Relaxed structures from a DFT study of V on C's site in C (Fd-3m); V relaxed off the site

They can include metastable forms, forms that only their symmetry keeps from distorting, and reference structures, such as a clean host or a free molecule. Many lattices were held, and may come from another functional.

A supercell with the defect (63 C and 1 V atoms, charge +1), relaxed in r2SCAN:
64
Lattice="0 0 7.1222 0 -7.1222 0 7.1222 0 0" pbc="T T T"
V 0.134 -6.366 0.134
C 2.284 -4.859 0.445
C 3.999 -3.109 0.448
C 5.749 -1.393 0.445
C 2.213 -1.322 0.436
C 4.004 -6.684 0.451
C 5.758 -4.868 0.478
C 0.452 -3.114 0.451
C 3.124 -5.782 1.34
C 1.338 -3.999 1.337
C 3.107 -2.217 1.329
C 6.672 -2.234 1.34
C 1.331 -0.441 1.33
C 4.889 -0.447 1.337
C 4.876 -3.986 1.355
C 6.553 -5.663 1.578
C 2.213 -6.668 2.212
C 4.001 -4.895 2.238
C 2.223 -3.106 2.223
C 5.785 -3.11 2.238
C 0.436 -1.322 2.212
C 3.996 -1.333 2.223
C 5.749 -6.677 2.283
C 0.445 -4.859 2.283
C 1.341 -5.782 3.124
C 4.871 -5.791 3.147
C 3.114 -4 3.114
C 6.681 -3.981 3.147
C 1.33 -2.217 3.107
C 4.89 -2.224 3.114
C 6.672 -0.45 3.124
C 3.107 -0.439 3.107
C 0.452 -6.684 4.004
C 3.999 -6.68 3.999
C 2.238 -4.895 4
C 5.785 -4.895 4.019
C 0.448 -3.109 3.999
C 4.006 -3.116 4.006
C 2.223 -1.333 3.996
C 5.785 -1.348 4
C 3.148 -5.791 4.871
C 6.689 -5.799 4.886
C 1.355 -3.986 4.876
C 4.901 -4.011 4.901
C 6.681 -2.257 4.871
C 3.114 -2.224 4.89
C 4.876 -0.465 4.876
C 1.338 -0.447 4.889
C 2.284 -6.677 5.749
C 0.445 -1.393 5.749
C 5.758 -6.711 5.758
C 0.479 -4.868 5.758
C 4.02 -4.895 5.785
C 2.238 -3.11 5.784
C 5.785 -3.129 5.785
C 4.001 -1.348 5.784
C 1.579 -5.663 6.553
C 6.553 -0.688 6.553
C 4.887 -5.799 6.689
C 3.148 -3.981 6.681
C 6.689 -3.997 6.689
C 4.871 -2.257 6.681
C 1.341 -2.234 6.672
C 3.124 -0.45 6.672

A supercell with the defect (215 C and 1 V atoms, charge +1), relaxed in r2SCAN:
216
Lattice="0 0 10.6834 0 -10.6834 0 10.6834 0 0" pbc="T T T"
V 0.138 -9.931 0.135
C 4.014 -10.237 0.444
C 5.79 -8.457 0.448
C 2.292 -8.412 0.444
C 4.029 -6.657 0.446
C 2.23 -4.893 0.446
C 5.785 -4.895 0.446
C 9.347 -4.9 0.448
C 0.444 -3.123 0.444
C 4.005 -3.114 0.442
C 7.547 -3.138 0.446
C 9.303 -1.402 0.444
C 2.215 -1.325 0.432
C 5.783 -1.34 0.446
C 7.558 -10.247 0.454
C 9.318 -8.428 0.481
C 0.454 -6.668 0.454
C 7.56 -6.67 0.452
C 3.131 -9.34 1.337
C 6.672 -9.348 1.343
C 1.34 -7.555 1.341
C 4.903 -7.561 1.339
C 3.121 -5.779 1.337
C 6.672 -5.782 1.341
C 10.238 -5.782 1.343
C 1.335 -4.005 1.336
C 4.893 -4.003 1.336
C 8.451 -4.013 1.339
C 3.111 -2.221 1.328
C 6.669 -2.231 1.337
C 10.23 -2.241 1.337
C 8.445 -0.45 1.341
C 1.332 -0.442 1.334
C 4.896 -0.445 1.336
C 8.435 -7.545 1.361
C 10.113 -9.223 1.584
C 2.215 -10.225 2.215
C 5.783 -10.239 2.23
C 4.013 -8.453 2.23
C 7.553 -8.456 2.244
C 2.231 -6.67 2.231
C 5.786 -6.673 2.231
C 9.346 -6.662 2.244
C 0.446 -4.893 2.23
C 4.005 -4.89 2.227
C 7.563 -4.896 2.231
C 2.221 -3.109 2.221
C 5.781 -3.115 2.227
C 9.343 -3.123 2.23
C 0.432 -1.325 2.215
C 4 -1.331 2.221
C 7.56 -1.34 2.231
C 9.303 -10.236 2.293
C 0.443 -8.412 2.293
C 1.337 -9.339 3.132
C 4.897 -9.345 3.12
C 3.119 -7.564 3.119
C 6.67 -7.562 3.126
C 1.337 -5.779 3.122
C 4.895 -5.782 3.118
C 8.453 -5.78 3.126
C 3.114 -4 3.114
C 6.673 -4.005 3.118
C 10.236 -4.007 3.12
C 1.328 -2.221 3.112
C 4.89 -2.224 3.114
C 8.454 -2.228 3.119
C 3.112 -0.437 3.112
C 6.669 -0.446 3.122
C 10.23 -0.446 3.132
C 8.419 -9.347 3.162
C 10.238 -7.529 3.162
C 0.444 -10.237 4.014
C 4.005 -10.236 4.005
C 7.547 -10.239 4.029
C 2.23 -8.453 4.013
C 5.784 -8.456 4.012
C 9.34 -8.45 4.03
C 0.446 -6.657 4.029
C 4.008 -6.673 4.007
C 7.565 -6.675 4.014
C 2.227 -4.891 4.005
C 5.785 -4.895 4.008
C 9.346 -4.894 4.012
C 0.443 -3.114 4.005
C 4.003 -3.113 4.003
C 7.563 -3.117 4.007
C 2.221 -1.331 4
C 5.781 -1.337 4.005
C 9.343 -1.339 4.013
C 3.12 -9.345 4.897
C 6.669 -9.349 4.907
C 10.237 -9.347 4.905
C 1.339 -7.561 4.903
C 4.897 -7.564 4.898
C 8.454 -7.564 4.91
C 3.118 -5.782 4.895
C 6.676 -5.785 4.9
C 10.239 -5.779 4.907
C 1.335 -4.003 4.894
C 4.895 -4.004 4.895
C 8.455 -4.007 4.898
C 3.114 -2.224 4.89
C 6.673 -2.227 4.895
C 10.236 -2.229 4.897
C 1.335 -0.445 4.896
C 4.894 -0.445 4.894
C 8.451 -0.448 4.903
C 2.23 -10.239 5.783
C 5.785 -10.239 5.785
C 9.347 -10.242 5.79
C 0.449 -8.457 5.79
C 4.013 -8.456 5.784
C 7.566 -8.458 5.794
C 2.231 -6.673 5.786
C 5.789 -6.676 5.788
C 9.348 -6.675 5.794
C 0.446 -4.895 5.785
C 4.008 -4.895 5.785
C 7.567 -4.898 5.788
C 2.227 -3.115 5.781
C 5.785 -3.118 5.785
C 9.346 -3.122 5.784
C 0.446 -1.34 5.783
C 4.006 -1.337 5.781
C 7.563 -1.341 5.786
C 8.458 -9.353 6.68
C 1.343 -9.348 6.672
C 4.907 -9.349 6.669
C 3.126 -7.562 6.67
C 6.68 -7.568 6.68
C 10.243 -7.568 6.68
C 1.341 -5.782 6.672
C 4.9 -5.785 6.676
C 8.458 -5.79 6.68
C 3.118 -4.005 6.673
C 6.676 -4.009 6.676
C 10.239 -4.017 6.669
C 1.337 -2.231 6.67
C 4.895 -2.227 6.673
C 8.453 -2.235 6.67
C 6.672 -0.45 6.672
C 10.238 -0.453 6.672
C 3.122 -0.446 6.67
C 4.029 -10.239 7.547
C 0.446 -3.139 7.547
C 0.454 -10.247 7.558
C 7.56 -10.245 7.56
C 2.244 -8.456 7.552
C 5.794 -8.458 7.566
C 9.35 -8.46 7.569
C 0.452 -6.67 7.56
C 4.014 -6.675 7.565
C 7.57 -6.68 7.57
C 2.231 -4.896 7.563
C 5.789 -4.898 7.566
C 9.348 -4.904 7.566
C 4.008 -3.117 7.563
C 7.565 -3.124 7.565
C 9.346 -1.354 7.552
C 2.231 -1.341 7.56
C 5.786 -1.341 7.563
C 10.252 -9.361 8.442
C 3.162 -9.348 8.419
C 1.361 -7.544 8.435
C 10.238 -2.271 8.419
C 1.341 -0.45 8.445
C 8.435 -0.471 8.435
C 6.68 -9.353 8.458
C 4.909 -7.564 8.454
C 8.463 -7.572 8.463
C 3.126 -5.78 8.453
C 6.68 -5.79 8.458
C 10.243 -5.789 8.458
C 1.339 -4.013 8.451
C 4.897 -4.007 8.455
C 8.454 -4.019 8.454
C 3.119 -2.229 8.454
C 6.67 -2.235 8.453
C 4.903 -0.448 8.451
C 9.318 -10.274 9.318
C 2.293 -10.236 9.302
C 5.79 -10.242 9.347
C 4.03 -8.45 9.34
C 0.481 -8.428 9.318
C 2.244 -6.662 9.346
C 5.794 -6.676 9.348
C 0.448 -4.9 9.347
C 4.012 -4.894 9.346
C 7.566 -4.904 9.348
C 2.23 -3.123 9.343
C 5.784 -3.122 9.346
C 9.34 -3.139 9.34
C 0.443 -1.402 9.302
C 7.552 -1.354 9.346
C 4.013 -1.339 9.343
C 7.569 -8.46 9.35
C 9.35 -6.679 9.35
C 1.585 -9.221 10.111
C 10.111 -0.694 10.111
C 4.905 -9.347 10.237
C 6.68 -7.568 10.243
C 3.161 -7.528 10.238
C 1.343 -5.782 10.238
C 4.907 -5.778 10.239
C 8.458 -5.789 10.243
C 3.12 -4.007 10.236
C 6.669 -4.017 10.239
C 10.237 -4.015 10.237
C 8.419 -2.271 10.238
C 1.337 -2.241 10.23
C 4.897 -2.229 10.236
C 6.672 -0.453 10.238
C 3.131 -0.446 10.23
C 8.442 -9.361 10.252
C 10.251 -7.552 10.252

A supercell with the defect (63 C and 1 V atoms, charge +1), relaxed in HSE06 with r2SCAN's correction to the forces for the k-mesh:
64
Lattice="0 0 7.0868 0 -7.0868 0 7.0868 0 0" pbc="T T T"
V 0.134 -6.335 0.133
C 3.986 -6.652 0.45
C 2.274 -4.835 0.446
C 0.451 -3.1 0.45
C 3.981 -3.095 0.447
C 5.721 -1.388 0.446
C 2.204 -1.318 0.434
C 5.731 -4.845 0.477
C 3.109 -5.753 1.336
C 1.332 -3.979 1.333
C 3.092 -2.206 1.324
C 6.639 -2.223 1.336
C 1.324 -0.438 1.325
C 4.865 -0.446 1.333
C 4.852 -3.966 1.35
C 6.519 -5.633 1.57
C 2.204 -6.636 2.202
C 3.983 -4.872 2.227
C 2.214 -3.092 2.213
C 5.758 -3.097 2.227
C 0.435 -1.318 2.202
C 3.978 -1.328 2.213
C 5.721 -6.648 2.272
C 0.447 -4.835 2.272
C 1.334 -5.753 3.11
C 4.848 -5.762 3.133
C 3.099 -3.98 3.101
C 6.648 -3.962 3.133
C 1.323 -2.206 3.093
C 4.866 -2.213 3.101
C 3.092 -0.437 3.093
C 6.639 -0.448 3.11
C 0.451 -6.652 3.984
C 3.981 -6.649 3.98
C 2.229 -4.872 3.981
C 5.759 -4.873 3.999
C 0.448 -3.095 3.98
C 3.988 -3.102 3.987
C 2.214 -1.328 3.976
C 5.758 -1.343 3.981
C 3.132 -5.762 4.849
C 6.648 -2.246 4.849
C 6.656 -5.77 4.865
C 1.349 -3.966 4.854
C 4.877 -3.991 4.878
C 3.099 -2.213 4.867
C 4.852 -0.463 4.854
C 1.332 -0.446 4.867
C 5.731 -6.679 5.73
C 2.274 -6.648 5.72
C 0.478 -4.845 5.729
C 0.447 -1.388 5.72
C 4.001 -4.873 5.757
C 2.229 -3.097 5.756
C 5.759 -3.115 5.757
C 3.983 -1.343 5.756
C 1.569 -5.634 6.522
C 6.52 -0.683 6.522
C 3.132 -3.962 6.649
C 1.334 -2.223 6.641
C 4.848 -2.246 6.649
C 3.109 -0.448 6.641
C 4.863 -5.77 6.658
C 6.656 -3.977 6.658

A supercell with the defect (63 C and 1 V atoms, charge +1), relaxed in PBEsol with r2SCAN's correction to the forces for the k-mesh:
64
Lattice="0 0 7.1099 0 -7.1099 0 7.1099 0 0" pbc="T T T"
V 0.127 -6.348 0.126
C 2.282 -4.851 0.448
C 3.995 -3.106 0.449
C 5.74 -1.393 0.448
C 2.21 -1.321 0.435
C 3.999 -6.674 0.451
C 5.751 -4.863 0.476
C 0.453 -3.11 0.451
C 3.119 -5.772 1.341
C 1.336 -3.992 1.338
C 3.102 -2.213 1.33
C 6.661 -2.23 1.341
C 1.325 -0.436 1.326
C 4.881 -0.448 1.338
C 4.869 -3.98 1.356
C 6.54 -5.652 1.58
C 2.21 -6.658 2.208
C 3.996 -4.888 2.235
C 2.222 -3.102 2.22
C 5.777 -3.107 2.235
C 0.437 -1.321 2.208
C 3.99 -1.333 2.22
C 5.74 -6.671 2.28
C 0.449 -4.851 2.28
C 1.339 -5.772 3.121
C 4.863 -5.781 3.145
C 3.109 -3.993 3.111
C 6.67 -3.975 3.145
C 1.328 -2.213 3.103
C 4.881 -2.221 3.111
C 6.661 -0.45 3.121
C 3.101 -0.439 3.103
C 0.453 -6.674 3.997
C 3.994 -6.671 3.993
C 2.237 -4.888 3.994
C 5.778 -4.889 4.013
C 0.45 -3.106 3.993
C 4.001 -3.113 4
C 2.221 -1.333 3.989
C 5.777 -1.348 3.994
C 3.143 -5.781 4.865
C 6.678 -5.789 4.881
C 1.354 -3.98 4.87
C 4.893 -4.004 4.894
C 6.67 -2.254 4.865
C 3.109 -2.221 4.883
C 4.868 -0.466 4.87
C 1.336 -0.447 4.883
C 2.282 -6.67 5.738
C 5.751 -6.7 5.749
C 0.479 -4.862 5.749
C 0.449 -1.393 5.738
C 4.014 -4.889 5.776
C 2.237 -3.107 5.775
C 5.778 -3.126 5.776
C 3.996 -1.348 5.775
C 1.579 -5.651 6.542
C 6.54 -0.69 6.542
C 4.879 -5.789 6.679
C 3.143 -3.975 6.671
C 6.678 -3.99 6.679
C 4.863 -2.254 6.671
C 1.339 -2.23 6.662
C 3.119 -0.45 6.662
